Relaxed structures: ScIr3B2

Superlattices of ScIr3B2 and ScCo3B2 were built with (0001) interfaces. Each has n planes of Ir and then n of Co, and n was varied. Each stands free: its atoms and lattice relaxed, so the two kinds of layer share one in-plane lattice. The two pure crystals are given unstrained, in the same structure.

ScIr3B2 (P6/mmm), relaxed in PBEsol (VASP):
{"group": "P6/mmm", "cell": {"a": 5.378, "c": 3.062}, "sites": [["B", "2c", "1/3", "2/3", 0], ["Ir", "3g", 0, 0.5, 0.5], ["Sc", "1a", 0, 0, 0]]}

Sc2Co3Ir3B4 (P6/mmm), 1 + 1 superlattice, spin-polarized, relaxed in r2SCAN (VASP) (doubtful):
{"group": "P6/mmm", "cell": {"a": 5.289, "c": 5.802}, "sites": [["B", "4h", "1/3", "2/3", 0.2303], ["Co", "3f", 0, 0.5, 0], ["Ir", "3g", 0, 0.5, 0.5], ["Sc", "2e", 0, 0, 0.2492]]}

Sc2Co3Ir3B4 (P6/mmm), 2 + 2 superlattice, relaxed in PBEsol (VASP):
{"group": "P6/mmm", "cell": {"a": 5.194, "c": 11.831}, "sites": [["B", "2c", "1/3", "2/3", 0], ["B", "2d", "1/3", "2/3", 0.5], ["B", "4h", "1/3", "2/3", 0.2298], ["Co", "6i", 0, 0.5, 0.1143], ["Ir", "6i", 0, 0.5, 0.3637], ["Sc", "1a", 0, 0, 0], ["Sc", "1b", 0, 0, 0.5], ["Sc", "2e", 0, 0, 0.2449]]}

Sc2Co3Ir3B4 (P6/mmm), 2 + 2 superlattice, relaxed in r2SCAN (VASP):
{"group": "P6/mmm", "cell": {"a": 5.235, "c": 11.793}, "sites": [["B", "2c", "1/3", "2/3", 0], ["B", "2d", "1/3", "2/3", 0.5], ["B", "4h", "1/3", "2/3", 0.2297], ["Co", "6i", 0, 0.5, 0.1145], ["Ir", "6i", 0, 0.5, 0.3633], ["Sc", "1a", 0, 0, 0], ["Sc", "1b", 0, 0, 0.5], ["Sc", "2e", 0, 0, 0.2453]]}

ScCo3B2 (P6/mmm), relaxed in PBEsol (VASP):
{"group": "P6/mmm", "cell": {"a": 4.84, "c": 2.935}, "sites": [["B", "2c", "1/3", "2/3", 0], ["Co", "3g", 0, 0.5, 0.5], ["Sc", "1a", 0, 0, 0]]}
